Ta2RuV2N5 (P3m1)

This crystal was modelled from Ta2NbV2N5 (P3m1; itself made from TaN by substitution) by replacing Nb by Ru.

The DFT code relaxed the cell in r2SCAN, with the DFT code's soft PAW datasets, plane waves to 500 eV, Gaussian smearing of 0.1 eV. A copy was also relaxed with the hybrid HSE06, PBEsol and the machine-learned potential PET-OMAD-S.

Computing times, on virtual CPUs of a shared AMD EPYC server
Method | k-points | One run
r2SCAN | 12×12×2 | 48 s on 1 CPU
PBEsol | 12×12×2 | 23 s on 1 CPU
r2SCAN+SOC | 12×12×2 | 95 s on 1 CPU
HSE06 | 11×11×2 | 63 s on 4 CPUs
PET-OMAD-S | n/a | under 1 s on 1 CPU
PBEsol+DMFT (w2dynamics) | 18×18×4 | not given
One run is the wall time to compute the 10-atom cell from scratch, at fixed geometry with those k-points, plus any analysis of its bands, orbitals and charges, which differs between methods. DMFT's k-points and times are for primitive cells, which can have fewer atoms, and one run covers its bands and all the iterations of its loop.

A machine-learned potential finds that this structure, once disturbed, distorts and gains at least 55 meV per atom. HSE06 tends to make a metal's bands too wide and its moments too large, so a GGA is often nearer to measurement. The density of states is a broadened average over interpolated bands, and can be 20% or more from the value at the Fermi level itself.

Trigonal, P3m1 (No. 156), with a = 2.862 Å, c = 13.859 Å
N 1a (0, 0, 0.9898), 1a (0, 0, 0.2182), 1a (0, 0, 0.3968), 1a (0, 0, 0.6042), 1a (0, 0, 0.7909)
V 1b (1/3, 2/3, 0.2977), 1b (1/3, 2/3, 0.6984)
Ru 1b (1/3, 2/3, 0.1063)
Ta 1b (1/3, 2/3, 0.4993), 1b (1/3, 2/3, 0.8983)

Formation energy (eV/atom): r2SCAN gives −0.838, HSE06 gives −0.740, PBEsol gives −0.868, PET-OMAD-S gives −0.912
Volume per atom (Å³): r2SCAN gives 9.83, HSE06 gives 9.67, PBEsol gives 9.66, PET-OMAD-S gives 9.64
Density of states at E_F (states/eV per atom): r2SCAN gives 0.36, HSE06 gives 0.19, PBEsol gives 0.36
Highest phonon at Γ (cm⁻¹): PBEsol gives 651, PET-OMAD-S gives 637

It has no band gap in r2SCAN. It has none in HSE06 either. Dynamical mean-field theory (PBEsol+DMFT in w2dynamics; U = 4.8 eV and J = 0.62 eV on Ru d; U = 5.8 eV and J = 0.64 eV on V d; a static U of 6 eV on N p) describes the paramagnet at 600 K. Such results depend on U and J, and some true Mott insulators stay metals. The paramagnet is a Fermi liquid. It has a mass enhancement of 1.3 and no large unscreened d moment.

At 0 K, PBEsol finds it unstable, with imaginary vibration at the zone centre (down to 175i cm⁻¹).